Monoclinic LiGe2P3 from first principles

LiGe2P3 was modelled from CuGe2P3 (Imm2) by replacing Cu by Li, then rearranging the Li and Ge atoms into a pattern of space group Cc.

The geometry is from r2SCAN (our DFT code, 500 eV cutoff) under symmetry constraints. Single-point runs followed with the hybrid HSE06 (our DFT code). Values from PBEsol (VASP) follow a separate relaxation.

Computing times, on virtual CPUs of a shared AMD EPYC server
Method | k-points | One run
r2SCAN (our DFT code) | 6×6×5 | 2.3 min on 1 CPU
r2SCAN (GPAW) | 6×6×5 | not given
PBEsol (VASP) | 6×6×5 | not given
MS2 (GPAW) | 6×6×5 | not given
TASK (GPAW) | 6×6×5 | not given
RS-DDH (our DFT code) | 3×3×3 | 66 s on 1 CPU
HSE06 (our DFT code) | 6×6×5 | 1.7 min on 6 CPUs
One run is the wall time to compute the 12-atom cell from scratch, at fixed geometry with those k-points, plus any analysis of its bands, orbitals and charges, which differs between methods. One run of RS-DDH (our DFT code) leaves out the run for its permittivity.

The formation energy's elemental references include orthorhombic P.

The crystal is monoclinic (Cc). Its primitive cell in fractional coordinates:
a, b, c = 6.748, 6.748, 6.559 Å; α, β, γ = 98.85°, 81.15°, 58.98°
P 0.3866 0.6272 0.8787
P 0.8639 0.1086 0.374
P 0.7022 0.9582 0.8848
P 0.2085 0.4644 0.3848
P 0.0581 0.3028 0.874
P 0.5395 0.7801 0.3787
Li 0.003 0.0108 0.9952
Li 0.1559 0.1636 0.4952
Ge 0.5168 0.4786 0.5009
Ge 0.6881 0.6499 0.0009
Ge 0.3315 0.3464 0.0037
Ge 0.8203 0.8352 0.5037

Li has 4 P at 2.37 to 2.43 Å; Ge has 4 P at 2.27 to 2.40 Å.

Property | r2SCAN | HSE06 | PBEsol
Band gap (eV) | 0.79 | 1.22 | 0.53
Formation energy (eV/atom) | −0.220 | n/a | −0.160
Volume per atom (Å³) | 20.27 | n/a | 20.02
Harmonic-mean electron mass (m_e) | 0.246 | 0.242 | 0.231
Harmonic-mean hole mass (m_e) | 0.29 | 0.29 | 0.25

In r2SCAN the gap is indirect; the valence edge is mainly P p; the conduction edge is mainly P p and Ge s.

At 0 K, the machine-learned potential PET-OMat-S finds no imaginary vibration at the zone centre.